Relaxed structures from a DFT study of Si on O's site in Nb2O5 (C2/c)

They can include metastable forms and reference structures, such as a clean host or a free molecule. Learned potentials proposed many of the starting structures, and made any amorphous part.

A periodic cell (Nb20O49Si), relaxed in r2SCAN:
70
Lattice="6.3972 -7.3394 0.0298 -7.8231 -2.4465 5.3619 -4.9713 -7.3394 -5.4214" pbc="T T T"
Nb -3.468 -11.125 -4.055
Nb -3.642 -6.122 -4.093
Nb -0.596 -13.502 -4.022
Si -5.373 -8.27 -4.046
O -1.865 -15.023 -3.359
O -1.807 -10.125 -3.349
O -4.487 -9.24 -3.032
O 2.06 -12.002 -2.856
O -7.097 -9.985 -2.63
O -0.718 -12.565 -2.457
O -0.684 -7.611 -2.501
O -3.28 -11.819 -2.026
O 3.158 -9.433 -2.022
O -3.238 -6.98 -2.016
Nb -4.27 -13.428 -1.389
Nb -7.822 -8.512 -1.424
Nb -1.42 -6.059 -1.401
O 0.376 -5.361 -1.364
O -6.033 -12.68 -1.346
Nb -1.428 -10.984 -1.348
Nb 2.125 -10.986 -1.332
O 0.341 -10.244 -1.345
O -5.996 -7.764 -1.332
Nb 2.16 -6.106 -1.344
Nb -4.224 -8.443 -1.149
O -2.477 -14.316 -0.706
O -8.843 -11.883 -0.739
O -2.434 -9.419 -0.679
O 3.986 -6.999 -0.661
O -2.387 -4.466 -0.698
O -5.011 -15.017 -0.282
O -4.97 -10.096 -0.254
O 1.425 -7.637 -0.219
O -4.933 -5.15 -0.162
O 1.433 -2.696 -0.115
O -7.79 -9.503 0.115
O -7.753 -14.438 0.171
O -1.451 -11.955 0.203
O -1.432 -7.034 0.166
O -1.182 -1.928 0.297
O -10.267 -10.143 0.611
O -3.86 -2.778 0.63
O -3.97 -12.617 0.688
O -3.951 -7.675 0.701
O 2.471 -5.273 0.68
O -6.791 -11.808 1.271
Nb -5.05 -11.097 1.292
Nb -8.597 -10.997 1.295
Nb -2.038 -8.566 1.334
O -6.773 -6.9 1.292
Nb -8.577 -6.191 1.295
Nb -2.17 -3.769 1.317
O -0.324 -9.344 1.385
Nb 1.5 -8.56 1.358
Nb -5.037 -6.107 1.405
O -0.345 -4.375 1.357
O -3.153 -10.131 1.961
O -9.592 -7.717 1.965
O -3.138 -5.248 2.022
O -5.664 -9.532 2.468
O 0.635 -7.027 2.482
O -5.695 -4.634 2.533
O -2.121 -7.602 2.879
O -8.534 -5.224 2.864
O -4.645 -7.006 3.366
O -4.665 -2.091 3.39
Nb -2.887 -10.915 3.804
O -1.103 -10.247 4.002
Nb -2.842 -6.092 4.073
Nb -5.676 -3.598 4.092

A periodic cell (Nb20O49Si, charge +2), relaxed in r2SCAN:
70
Lattice="6.3972 -7.3394 0.0298 -7.8231 -2.4465 5.3619 -4.9713 -7.3394 -5.4214" pbc="T T T"
Nb -0.752 -13.49 -3.957
Nb -3.553 -11.037 -4.027
Nb -3.526 -6.23 -3.868
O -1.682 -15.075 -3.36
O -1.73 -10.156 -3.349
O -4.252 -9.533 -2.909
O 2.006 -12.047 -2.812
O -0.65 -12.492 -2.459
O -7.123 -10.132 -2.486
O -0.707 -7.587 -2.458
O -3.239 -11.906 -2.021
O 3.14 -9.465 -1.96
O -3.217 -7.01 -1.895
Nb -4.251 -13.434 -1.354
O -6.045 -12.678 -1.403
Nb -4.333 -8.53 -1.35
O -6.09 -7.769 -1.418
Nb 2.057 -11.045 -1.277
Nb -1.447 -10.942 -1.328
O 0.336 -10.21 -1.277
Nb -7.857 -8.582 -1.345
Nb 2.172 -6.064 -1.3
Nb -1.446 -6.048 -1.34
O 0.412 -5.403 -1.274
O -2.529 -14.371 -0.661
O -8.88 -11.81 -0.679
O 4.348 -6.886 -0.681
O -2.464 -4.518 -0.697
O -2.465 -9.426 -0.641
O -5.239 -15.113 -0.308
O -5.011 -10.063 -0.211
O -5.003 -5.19 -0.157
O 1.392 -2.694 -0.178
O 1.655 -7.632 -0.137
O -7.685 -14.456 0
O -1.45 -11.979 0.19
O -7.846 -9.507 0.22
O -1.435 -2.147 0.236
O -1.456 -7.024 0.253
O -3.997 -12.631 0.69
O -10.402 -10.174 0.715
O -3.974 -7.72 0.72
O 2.591 -5.214 0.705
O -3.958 -2.862 0.727
O -6.773 -11.778 1.343
Nb -4.98 -11.05 1.322
O -0.365 -9.303 1.335
Nb -2.14 -8.587 1.302
O -6.78 -6.961 1.318
Nb -8.524 -6.182 1.265
O -0.338 -4.447 1.321
Nb -2.116 -3.681 1.34
Nb -8.536 -11.042 1.392
Nb 1.451 -8.635 1.392
Nb -5.007 -6.204 1.382
O -9.64 -7.654 1.926
O -3.153 -10.162 1.981
O -3.114 -5.322 2.003
O -5.636 -9.534 2.547
O 0.737 -7.076 2.528
O -5.681 -4.619 2.545
O -8.399 -5.197 2.898
O -2.023 -7.811 3.124
O -4.603 -6.965 3.369
O -4.681 -2.098 3.401
Nb -2.936 -11.206 3.935
Nb -2.901 -5.867 3.956
Nb -5.753 -3.633 4.078
O -1.153 -10.022 4.178
Si -1.796 -8.485 4.693

A periodic cell (Nb20O49Si, charge +4), relaxed in r2SCAN:
70
Lattice="6.3972 -7.3394 0.0298 -7.8231 -2.4465 5.3619 -4.9713 -7.3394 -5.4214" pbc="T T T"
Nb -3.573 -11.025 -4.06
Nb -0.815 -13.482 -3.933
Nb -3.299 -6.031 -3.943
O -1.746 -10.142 -3.352
O -1.702 -15.082 -3.329
O 2.064 -11.996 -2.853
O -4.261 -9.509 -2.895
O -7.131 -10.141 -2.453
O -0.619 -12.476 -2.447
O -0.708 -7.605 -2.422
O -3.232 -11.894 -2.038
O 3.139 -9.482 -1.965
O -3.223 -6.959 -2.017
Nb -4.224 -13.373 -1.38
O -6.049 -12.713 -1.359
Nb -1.392 -10.885 -1.399
Nb -4.288 -8.497 -1.373
O -6.066 -7.776 -1.437
Nb 2.088 -11.075 -1.266
O 0.365 -10.19 -1.271
Nb -7.83 -8.573 -1.343
Nb 2.165 -6.08 -1.315
O 0.416 -5.369 -1.291
Nb -1.388 -6.086 -1.236
O -8.899 -11.81 -0.664
O -2.447 -9.403 -0.666
O 4.337 -6.919 -0.693
O -2.452 -4.547 -0.667
O -2.579 -14.403 -0.613
O -5.346 -15.217 -0.274
O -4.985 -10.063 -0.225
O -4.988 -5.215 -0.157
O 1.372 -2.67 -0.173
O 1.665 -7.625 -0.127
O -7.723 -14.52 -0.004
O -1.447 -11.945 0.158
O -7.827 -9.496 0.227
O -1.403 -7.046 0.307
O -1.422 -2.171 0.27
O -4.01 -12.669 0.696
O -10.379 -10.122 0.699
O -3.935 -7.718 0.705
O 2.547 -5.208 0.717
O -3.947 -2.861 0.737
Nb -8.465 -6.073 1.223
O -6.791 -11.786 1.325
Nb -5.014 -11.056 1.295
Nb -2.166 -8.672 1.316
O -6.763 -6.943 1.298
O -0.353 -4.451 1.348
Nb -8.541 -11.008 1.391
O -0.373 -9.337 1.358
Nb 1.434 -8.636 1.399
Nb -4.988 -6.217 1.388
Nb -2.142 -3.705 1.385
O -3.148 -10.2 1.973
O -9.513 -7.643 2.045
O -3.126 -5.336 2.04
O -5.637 -9.545 2.529
O 0.729 -7.1 2.557
O -5.677 -4.622 2.554
O -8.381 -5.184 2.878
O -2.05 -7.822 3.091
O -4.612 -6.99 3.379
O -4.676 -2.103 3.404
Nb -2.96 -11.259 3.988
Nb -2.913 -5.868 3.999
Nb -5.755 -3.606 4.061
O -1.196 -10.056 4.164
Si -1.886 -8.532 4.616

A periodic cell (Nb20O49Si, charge +3, atomic moments summing to 0.9 μB), relaxed in r2SCAN:
70
Lattice="6.3972 -7.3394 0.0298 -7.8231 -2.4465 5.3619 -4.9713 -7.3394 -5.4214" pbc="T T T"
Nb -0.751 -13.504 -3.956
Nb -3.535 -11.041 -4.043
Nb -3.555 -6.217 -3.92
O -1.685 -15.086 -3.359
O -1.734 -10.149 -3.348
O -4.249 -9.517 -2.903
O 2.024 -12.01 -2.827
O -0.641 -12.491 -2.465
O -7.129 -10.129 -2.477
O -0.698 -7.592 -2.429
O -3.235 -11.908 -2.026
O 3.134 -9.459 -1.965
O -3.191 -6.989 -1.916
Nb -4.254 -13.433 -1.367
O -6.051 -12.68 -1.403
Nb -4.294 -8.514 -1.366
O -6.068 -7.778 -1.429
Nb 2.066 -11.055 -1.275
Nb -1.44 -10.964 -1.327
O 0.338 -10.223 -1.27
Nb -7.842 -8.566 -1.34
Nb -1.424 -6.072 -1.265
Nb 2.161 -6.054 -1.314
O 0.405 -5.366 -1.314
O -8.883 -11.804 -0.673
O 4.347 -6.896 -0.699
O -2.451 -4.523 -0.674
O -2.541 -14.38 -0.644
O -2.454 -9.423 -0.645
O -5.258 -15.109 -0.359
O -5.002 -10.054 -0.222
O 1.655 -7.625 -0.15
O -4.995 -5.203 -0.156
O 1.397 -2.692 -0.169
O -7.704 -14.484 -0.023
O -1.467 -11.995 0.19
O -7.839 -9.497 0.219
O -1.417 -7.027 0.294
O -1.425 -2.148 0.257
O -4.006 -12.633 0.694
O -10.387 -10.17 0.7
O -3.95 -7.714 0.721
O 2.574 -5.219 0.695
O -3.946 -2.854 0.733
O -6.783 -11.774 1.332
Nb -5.001 -11.048 1.301
Nb -2.161 -8.65 1.315
O -6.786 -6.937 1.319
Nb -8.559 -6.193 1.294
O -0.336 -4.436 1.336
Nb -8.552 -11.019 1.406
O -0.366 -9.315 1.351
Nb 1.449 -8.627 1.378
Nb -5.013 -6.211 1.381
Nb -2.124 -3.702 1.366
O -3.14 -10.183 1.98
O -9.62 -7.655 2.003
O -3.128 -5.324 2.014
O -5.623 -9.528 2.538
O 0.743 -7.075 2.514
O -5.677 -4.616 2.556
O -8.405 -5.175 2.884
O -2.046 -7.811 3.091
O -4.62 -6.965 3.369
O -4.676 -2.097 3.396
Nb -2.963 -11.218 3.974
Nb -2.91 -5.859 3.969
Nb -5.746 -3.609 4.07
O -1.167 -10.047 4.168
Si -1.816 -8.484 4.663

A periodic cell (Nb20O49Si, charge +6), relaxed in r2SCAN:
70
Lattice="6.3972 -7.3394 0.0298 -7.8231 -2.4465 5.3619 -4.9713 -7.3394 -5.4214" pbc="T T T"
Si -4.66 -8.565 -4.719
O -5.313 -7.029 -4.118
Nb -3.511 -5.873 -4.063
Nb -3.497 -11.24 -4.002
Nb -0.675 -13.427 -3.888
O -1.724 -14.975 -3.417
O -1.809 -10.144 -3.362
O -4.44 -9.268 -3.147
O 1.946 -11.916 -2.893
O -7.139 -10.044 -2.563
O -0.796 -7.578 -2.527
O -0.708 -12.471 -2.393
O -3.302 -11.756 -2.029
O 3.141 -9.413 -1.985
O -3.323 -6.913 -1.975
Nb -7.844 -8.581 -1.459
Nb 1.918 -5.972 -1.453
Nb -4.366 -13.363 -1.435
O -6.137 -12.646 -1.385
Nb -4.335 -8.478 -1.373
O -6.092 -7.759 -1.358
O 0.229 -5.269 -1.441
Nb 2.032 -10.961 -1.289
Nb -1.466 -10.827 -1.334
O 0.318 -10.121 -1.32
Nb -1.565 -6.081 -1.348
O -2.489 -14.279 -0.787
O -8.995 -11.898 -0.713
O -2.518 -9.352 -0.703
O -2.445 -4.412 -0.717
O -5.017 -14.909 -0.318
O -5.007 -10.04 -0.27
O 1.705 -7.552 -0.286
O -4.977 -5.125 -0.197
O 1.237 -2.603 0.014
O -7.853 -14.575 0.088
O -8.115 -9.501 0.107
O -1.454 -11.876 0.209
O -1.444 -6.981 0.217
O -1.232 -1.939 0.271
O 2.505 -5.296 0.614
O -3.914 -2.732 0.643
O -3.985 -12.545 0.658
O -10.786 -10.204 0.706
O -3.971 -7.687 0.654
Nb -8.486 -6.206 0.981
O -6.763 -6.933 1.224
O -6.84 -11.737 1.287
Nb -8.606 -11.036 1.326
Nb -5.055 -11.028 1.273
O -0.353 -9.233 1.286
Nb -2.144 -8.547 1.341
Nb 1.431 -8.514 1.283
Nb -4.978 -6.168 1.325
Nb -2.184 -3.728 1.311
O -0.368 -4.401 1.367
O -9.608 -7.687 1.875
O -3.2 -5.216 2.014
O -3.077 -10.183 2.123
O -5.648 -9.477 2.432
O 0.715 -6.947 2.416
O -5.792 -4.613 2.453
O -8.423 -5.463 2.835
O -2.163 -7.582 2.876
O -4.722 -2.024 3.245
O -4.707 -6.958 3.345
Nb -2.8 -11.408 3.668
Nb -5.595 -3.596 3.916
Nb -2.909 -6.108 4.041
O -7.517 -3.067 4.291

A periodic cell (Nb20O49Si, charge +2), relaxed in r2SCAN:
70
Lattice="6.3972 -7.3394 0.0298 -7.8231 -2.4465 5.3619 -4.9713 -7.3394 -5.4214" pbc="T T T"
Nb -3.564 -11.068 -4.121
Nb -3.562 -6.08 -4.075
Nb -0.706 -13.513 -4.001
O -5.315 -6.874 -4.047
O -1.744 -15.035 -3.396
O -1.764 -10.15 -3.447
O -4.255 -9.477 -2.963
O 2.102 -11.877 -2.887
O -7.121 -10.027 -2.558
O -0.696 -12.504 -2.466
O -0.814 -7.62 -2.517
O -3.277 -11.857 -2.052
O 3.264 -9.341 -2.043
O -3.488 -6.794 -1.76
Nb 1.937 -10.645 -1.479
Nb -4.262 -13.432 -1.414
Nb -1.518 -11.009 -1.361
O 0.162 -10.069 -1.372
Nb -7.81 -8.497 -1.366
O -6.041 -7.767 -1.365
Nb -1.188 -6.103 -1.401
O -6.028 -12.662 -1.33
Nb -4.323 -8.7 -1.331
Nb 2.22 -6.226 -1.253
O 0.479 -5.273 -1.313
O -2.495 -14.318 -0.709
O -8.839 -11.854 -0.695
O -2.514 -9.414 -0.728
Si -4.031 -5.626 -0.67
O -2.555 -4.713 -0.651
O 4.011 -6.971 -0.642
O -5.091 -10.143 -0.271
O -5.013 -14.948 -0.234
O 1.429 -7.693 -0.211
O 1.413 -2.725 -0.22
O -1.466 -2.213 0.132
O -7.818 -14.378 0.194
O -1.447 -11.923 0.208
O -7.831 -9.523 0.153
O -1.388 -7.057 0.155
O -4.034 -2.878 0.561
O -3.944 -12.587 0.679
O -10.367 -10.101 0.674
O -3.967 -7.812 0.741
O 2.464 -5.268 0.72
O -6.77 -6.846 1.151
Nb -8.533 -11.106 1.27
Nb -4.928 -11.027 1.35
O -0.37 -9.332 1.324
Nb -2.197 -8.527 1.329
Nb -8.588 -6.133 1.306
O -0.391 -4.427 1.333
Nb -2.169 -3.694 1.349
Nb 1.377 -8.676 1.4
O -6.73 -11.763 1.482
Nb -5.053 -6.217 1.618
O -3.143 -10.161 1.991
O -9.573 -7.699 2.041
O -3.197 -5.217 2.024
O -5.671 -9.46 2.465
O 0.679 -7.061 2.474
O -5.724 -4.582 2.494
O -2.097 -7.583 2.89
O -8.471 -5.184 2.851
O -4.649 -2.077 3.337
O -4.604 -7.033 3.39
Nb -2.779 -10.966 4.02
O -1.025 -10.179 4.056
Nb -2.808 -6.091 4.071
Nb -5.67 -3.592 4.074

A periodic cell (Nb20O49Si, charge +3, atomic moments summing to 0.7 μB), relaxed in r2SCAN:
70
Lattice="6.3972 -7.3394 0.0298 -7.8231 -2.4465 5.3619 -4.9713 -7.3394 -5.4214" pbc="T T T"
Nb -3.471 -11.034 -4.1
O -5.349 -6.974 -4.121
Nb -3.59 -6.226 -4.124
Nb -0.71 -13.506 -4.015
O -1.744 -15.067 -3.38
O -1.707 -10.153 -3.421
O 2.051 -12.092 -2.965
O -4.234 -9.483 -2.98
O -0.664 -12.471 -2.503
O -0.732 -7.611 -2.521
O -7.034 -10.036 -2.438
Nb 1.658 -10.429 -2.341
O -3.235 -6.948 -2.062
O -3.246 -11.897 -2.031
O 3.162 -9.381 -2.022
Nb -4.265 -8.472 -1.46
Nb -4.282 -13.458 -1.395
O -6.041 -7.714 -1.399
Nb -1.423 -6.047 -1.403
O -6.039 -12.676 -1.342
Nb -1.572 -11.011 -1.311
Nb -7.799 -8.484 -1.339
O 0.355 -5.362 -1.32
O 0.162 -10.128 -1.246
Nb 2.102 -6.223 -1.225
O -2.484 -14.307 -0.694
O -8.841 -11.89 -0.727
O -2.533 -9.425 -0.684
O 3.96 -7.015 -0.667
O -2.58 -4.683 -0.49
O -5.058 -10.033 -0.361
O -4.974 -14.988 -0.246
O 1.449 -7.757 -0.191
O 1.439 -2.785 -0.248
Si -4.21 -4.493 -0.028
O -1.383 -7.108 0.12
O -7.793 -14.42 0.188
O -1.439 -11.933 0.242
O -7.769 -9.512 0.187
O -1.471 -2.256 0.226
O -10.328 -10.191 0.63
O -3.977 -7.679 0.619
O -3.998 -12.542 0.678
O 2.474 -5.304 0.705
O -4.007 -3.014 0.801
Nb -4.798 -10.804 1.228
O -6.828 -6.899 1.231
Nb -8.604 -10.987 1.278
Nb -2.043 -8.54 1.292
Nb -8.636 -6.131 1.319
O -6.681 -11.782 1.439
O -0.327 -9.374 1.433
Nb 1.458 -8.669 1.445
O -0.256 -4.516 1.419
Nb -1.978 -3.748 1.514
Nb -5.051 -6.439 1.596
O -3.13 -10.118 1.968
O -9.604 -7.695 1.988
O -3.132 -5.251 2.05
O -5.705 -4.652 2.422
O -5.688 -9.438 2.456
O 0.69 -7.104 2.485
O -2.16 -7.603 2.848
O -8.574 -5.191 2.878
O -4.676 -7.013 3.447
O -4.622 -2.113 3.394
Nb -5.662 -3.689 3.964
Nb -2.823 -11.012 4.107
O -1.054 -10.297 4.092
Nb -2.825 -6.09 4.072

A periodic cell (Nb20O49Si, charge +6), relaxed in r2SCAN:
70
Lattice="6.3972 -7.3394 0.0298 -7.8231 -2.4465 5.3619 -4.9713 -7.3394 -5.4214" pbc="T T T"
Nb -3.392 -6.322 -4.171
Nb -0.699 -13.514 -4.112
Nb -3.479 -11.044 -4.108
O -5.264 -6.731 -4.092
O -1.698 -15.053 -3.483
O -1.657 -10.218 -3.457
O -4.199 -9.472 -2.937
O -6.923 -10.037 -2.564
O -0.774 -7.632 -2.581
O -0.575 -12.704 -2.341
O -3.149 -11.83 -2.061
O 3.15 -9.536 -2.06
O -3.291 -6.904 -2.104
Nb -1.473 -10.756 -1.47
O 0.411 -10.302 -1.533
Nb -7.926 -8.741 -1.5
O 0.329 -5.338 -1.49
O -5.973 -12.632 -1.367
Nb -4.309 -8.479 -1.418
O -6.107 -7.581 -1.399
Nb -1.448 -6.109 -1.377
Nb 2.092 -6.074 -1.356
Nb -4.222 -13.315 -1.329
Nb 2.169 -10.797 -0.987
O -2.05 -14.207 -0.819
O -8.831 -11.868 -0.806
Si -6.733 -6.058 -0.819
O -2.456 -9.341 -0.716
O 3.967 -6.958 -0.683
O -2.538 -4.568 -0.688
O -5.16 -5.314 -0.454
O -4.982 -9.994 -0.252
O 1.436 -2.793 -0.278
O -4.73 -14.899 -0.192
O 1.39 -7.6 -0.246
O -1.242 -12.022 -0.047
O -7.818 -9.503 0.15
O -1.455 -2.193 0.124
O -7.8 -14.348 0.189
O -1.406 -7.044 0.176
O -10.32 -10.251 0.547
O -3.787 -12.517 0.62
O -3.935 -7.67 0.612
O 2.497 -5.254 0.677
O -4.02 -2.78 0.708
O -6.703 -6.686 0.94
O -6.675 -11.811 1.266
Nb -8.422 -11.073 1.255
Nb -4.941 -10.965 1.307
O -0.362 -9.321 1.315
Nb -2.119 -8.571 1.345
O -0.282 -4.498 1.334
Nb -1.966 -3.689 1.282
Nb 1.335 -8.412 1.389
Nb -4.788 -6.154 1.44
Nb -8.599 -6.12 1.375
O -3.145 -5.188 1.917
O -3.146 -10.142 2.002
O -9.697 -7.603 2.007
O -5.712 -4.554 2.326
O -5.67 -9.507 2.463
O 0.731 -6.977 2.516
O -8.43 -5.128 2.845
O -2.148 -7.566 2.872
O -4.695 -6.941 3.279
O -4.679 -2.071 3.342
Nb -5.718 -3.745 3.942
Nb -2.826 -10.899 3.993
O -1.055 -10.218 4.092
Nb -2.778 -6.067 4.065

A periodic cell (Nb20O49Si), relaxed in r2SCAN:
70
Lattice="6.3972 -7.3394 0.0298 -7.8231 -2.4465 5.3619 -4.9713 -7.3394 -5.4214" pbc="T T T"
Nb -3.695 -6.185 -4.234
Nb -3.587 -11.056 -4.131
O -5.425 -6.964 -4.118
Nb -0.778 -13.497 -4.041
O -1.777 -10.098 -3.452
O -1.766 -15.038 -3.399
O -4.38 -9.639 -2.975
O 2.146 -12.091 -2.849
O -0.708 -12.493 -2.524
O -7.099 -10.031 -2.481
O -1.033 -7.539 -2.385
O -3.227 -11.837 -2.076
Si -2.686 -7.071 -2.054
O 3.151 -9.453 -1.966
O -6.05 -12.611 -1.458
O 0.62 -5.195 -1.515
Nb -4.271 -13.38 -1.424
Nb -7.862 -8.47 -1.366
Nb 2.273 -6.11 -1.398
Nb -1.438 -10.976 -1.336
Nb 2.123 -11.033 -1.345
O 0.365 -10.251 -1.345
Nb -4.466 -8.767 -1.345
O -6.076 -7.725 -1.341
O -2.424 -14.242 -0.763
Nb -1.069 -5.772 -0.786
O -8.837 -11.844 -0.697
O -2.477 -9.464 -0.686
O 3.983 -6.998 -0.68
O -2.463 -4.391 -0.63
O -4.93 -14.866 -0.337
O 1.38 -7.583 -0.227
O -4.936 -5.207 -0.225
O 1.446 -2.724 -0.222
O -4.963 -10.199 -0.143
O -7.776 -14.386 0.154
O -1.43 -11.932 0.198
O -7.868 -9.461 0.187
O -1.409 -2.111 0.259
O -1.295 -7.114 0.404
O -10.389 -10.148 0.577
O -3.958 -12.608 0.666
O -3.944 -7.758 0.669
O 2.467 -5.249 0.681
O -3.965 -2.787 0.703
O -0.436 -4.526 1.039
Nb -8.6 -11.013 1.306
Nb 1.362 -8.572 1.321
O -6.731 -6.895 1.261
Nb -8.547 -6.202 1.32
Nb -4.963 -6.212 1.313
O -6.856 -11.756 1.398
Nb -4.992 -11.18 1.434
O -0.363 -9.385 1.368
Nb -2.187 -8.671 1.381
Nb -2.223 -3.636 1.381
O -9.592 -7.643 1.787
O -3.173 -10.206 2.046
O -3.153 -5.231 1.995
O -5.682 -9.532 2.43
O 0.719 -7.013 2.442
O -5.667 -4.649 2.468
O -2.142 -7.66 2.904
O -8.54 -5.208 2.899
O -4.58 -6.97 3.331
O -4.668 -2.059 3.347
Nb -2.831 -6.069 4.041
Nb -5.655 -3.622 3.97
Nb -2.795 -11.022 4.056
O -1.043 -10.224 4.064

A periodic cell (Nb20O49Si, charge +2), relaxed in r2SCAN:
70
Lattice="6.3972 -7.3394 0.0298 -7.8231 -2.4465 5.3619 -4.9713 -7.3394 -5.4214" pbc="T T T"
Nb -0.659 -13.593 -4.088
Nb -3.56 -11.095 -4.114
O -5.267 -6.87 -4.008
Nb -3.436 -6.17 -4.005
O -1.756 -10.189 -3.456
O -1.767 -15.03 -3.388
O -4.304 -9.548 -2.983
O 2.406 -12.1 -2.615
O -0.639 -12.531 -2.526
O -0.864 -7.827 -2.541
O -7.058 -10.012 -2.4
O -3.25 -11.859 -2.015
O 3.144 -9.399 -1.956
Si -2.233 -7.756 -1.611
Nb -1.402 -5.296 -1.611
Nb -1.409 -11.075 -1.548
O -6.08 -12.654 -1.377
O 0.316 -10.191 -1.41
Nb -4.624 -8.728 -1.387
Nb -7.949 -8.484 -1.361
O -6.19 -7.656 -1.401
O 0.47 -5.316 -1.378
Nb -4.315 -13.407 -1.321
Nb 2.185 -6.111 -1.323
Nb 2.054 -10.925 -1.205
O -2.356 -9.29 -0.849
O -2.442 -14.219 -0.697
O -8.871 -11.912 -0.75
O 3.979 -7.019 -0.652
O -2.485 -4.228 -0.502
O -1.685 -6.86 -0.331
O -4.928 -10.191 -0.183
O 1.4 -7.608 -0.203
O -4.983 -5.145 -0.166
O 1.4 -2.759 -0.222
O -4.951 -14.917 -0.145
O -7.803 -14.459 0.132
O -1.441 -11.771 0.195
O -7.82 -9.492 0.195
O -1.412 -2.061 0.349
O -10.358 -10.181 0.632
O -4.012 -7.768 0.594
O -3.945 -12.584 0.721
O 2.477 -5.279 0.703
O -4.011 -2.762 0.743
Nb -8.505 -11.126 1.121
O -0.437 -9.213 1.239
Nb -8.442 -5.969 1.211
O -6.763 -11.883 1.31
Nb -2.266 -8.661 1.312
O -6.737 -6.853 1.262
Nb -4.945 -6.192 1.346
O -0.406 -4.449 1.338
Nb -5.007 -11.122 1.431
Nb 1.356 -8.542 1.364
Nb -2.149 -3.671 1.486
O -9.411 -7.647 1.746
O -3.104 -10.189 2.023
O -3.197 -5.219 2.023
O -5.671 -9.525 2.468
O -5.741 -4.634 2.472
O 0.682 -7.043 2.555
O -2.121 -7.561 2.757
O -8.64 -5.453 3.014
O -4.627 -7.009 3.33
O -4.703 -2.076 3.387
O -1.116 -10.284 3.982
Nb -2.848 -6.139 4.018
Nb -5.743 -3.649 4.002
Nb -2.872 -11.071 4.113

A periodic cell (Nb20O49Si, charge +4), relaxed in r2SCAN:
70
Lattice="6.3972 -7.3394 0.0298 -7.8231 -2.4465 5.3619 -4.9713 -7.3394 -5.4214" pbc="T T T"
Nb -0.817 -13.565 -4.238
Nb -3.434 -6.117 -4.173
Nb -3.51 -10.978 -4.089
O -5.301 -6.772 -3.716
O -1.689 -15.062 -3.422
O -1.638 -10.23 -3.402
O -4.12 -9.406 -2.999
O 2.089 -12.247 -2.589
O -7.009 -10.036 -2.528
O -1.025 -7.61 -2.517
O -0.477 -12.704 -2.382
O -3.133 -11.89 -2.059
O 3.178 -9.452 -2.074
Si -5.421 -6.126 -1.969
Nb -4.226 -13.367 -1.407
O -6.005 -12.652 -1.384
Nb -1.361 -11.016 -1.384
Nb -7.82 -8.572 -1.377
O -5.996 -7.644 -1.423
Nb 2.187 -6.123 -1.374
O 0.435 -10.326 -1.348
Nb -4.154 -8.755 -1.285
Nb -1.302 -6.04 -1.322
O 0.425 -5.313 -1.324
Nb 2.271 -10.84 -1.189
O -2.441 -14.348 -0.704
O -8.828 -11.864 -0.703
O -2.385 -9.453 -0.715
O 4.031 -6.994 -0.672
O -2.453 -4.587 -0.66
O -5.087 -5.467 -0.421
O -4.998 -14.948 -0.284
O 1.463 -2.765 -0.257
O -5.131 -10.029 -0.233
O 1.492 -7.649 -0.198
O -1.441 -2.206 0.128
O -7.74 -14.399 0.183
O -1.405 -11.982 0.17
O -7.812 -9.489 0.19
O -1.397 -7.073 0.173
O -3.94 -12.6 0.632
O -10.355 -10.144 0.596
O -3.89 -7.699 0.641
O 2.517 -5.251 0.738
O -3.955 -2.886 0.683
Nb -8.486 -6.181 1.25
Nb -8.532 -11.072 1.305
Nb -4.947 -11.074 1.316
O -0.338 -9.359 1.344
O -6.753 -11.747 1.393
Nb -2.108 -8.577 1.375
Nb 1.398 -8.582 1.38
O -6.716 -6.911 1.356
Nb -4.919 -6.201 1.394
O -0.289 -4.435 1.377
Nb -2.068 -3.729 1.379
O -3.174 -10.136 1.985
O -9.639 -7.686 1.98
O -3.141 -5.25 1.989
O -5.644 -4.588 2.398
O -5.699 -9.505 2.46
O 0.746 -7.061 2.489
O -8.502 -5.19 2.807
O -2.078 -7.611 2.909
O -4.603 -7.003 3.346
O -4.595 -2.088 3.353
Nb -2.722 -11.026 3.974
Nb -5.618 -3.666 3.98
O -1.011 -10.233 4.101
Nb -2.797 -6.085 4.067

A periodic cell (Nb20O49Si, charge +3, atomic moments summing to 0.9 μB), relaxed in r2SCAN:
70
Lattice="6.3972 -7.3394 0.0298 -7.8231 -2.4465 5.3619 -4.9713 -7.3394 -5.4214" pbc="T T T"
Nb -0.674 -13.594 -4.087
Nb -3.548 -11.078 -4.118
Nb -3.489 -6.119 -4.119
O -5.268 -6.877 -4.019
O -1.764 -15.035 -3.392
O -1.747 -10.165 -3.428
O -4.289 -9.53 -2.959
O 2.368 -12.121 -2.653
O -0.634 -12.548 -2.51
O -0.872 -7.768 -2.544
O -7.072 -10.027 -2.398
O -3.238 -11.84 -2.028
O 3.137 -9.42 -1.976
Nb -1.304 -5.29 -1.559
Nb -1.372 -11.085 -1.538
Si -2.159 -7.797 -1.527
Nb -4.299 -13.357 -1.383
O -6.075 -12.65 -1.392
O 0.332 -10.193 -1.402
Nb -4.596 -8.699 -1.371
Nb -7.948 -8.499 -1.374
O -6.181 -7.673 -1.417
Nb 2.226 -6.137 -1.325
O 0.55 -5.242 -1.319
Nb 2.066 -10.961 -1.223
O -2.321 -9.308 -0.802
O -2.486 -14.249 -0.688
O -8.872 -11.902 -0.74
O 3.996 -7.026 -0.646
O -2.481 -4.257 -0.515
O -1.599 -6.861 -0.295
O -5.02 -14.93 -0.234
O -4.928 -10.18 -0.191
O 1.407 -7.61 -0.211
O -4.978 -5.167 -0.174
O 1.41 -2.731 -0.213
O -7.798 -14.448 0.148
O -1.449 -11.803 0.199
O -7.821 -9.481 0.196
O -1.414 -2.078 0.344
O -10.367 -10.143 0.607
O -3.974 -7.767 0.604
O -3.97 -12.612 0.707
O 2.5 -5.267 0.715
O -4.007 -2.777 0.729
Nb -8.523 -11.105 1.113
Nb -8.469 -6 1.191
O -6.777 -11.863 1.311
O -0.43 -9.231 1.254
Nb 1.357 -8.56 1.349
O -6.754 -6.862 1.255
O -0.392 -4.431 1.338
Nb -5.016 -11.129 1.417
Nb -2.262 -8.681 1.363
Nb -4.956 -6.197 1.353
Nb -2.155 -3.684 1.487
O -9.446 -7.702 1.818
O -3.119 -10.217 2.028
O -3.191 -5.233 2.019
O -5.677 -9.527 2.459
O 0.691 -7.027 2.525
O -5.734 -4.647 2.464
O -2.108 -7.584 2.802
O -8.644 -5.486 3.003
O -4.609 -7.016 3.327
O -4.705 -2.072 3.373
O -1.126 -10.3 3.966
Nb -2.848 -6.14 4.03
Nb -5.746 -3.647 3.985
Nb -2.873 -11.102 4.104
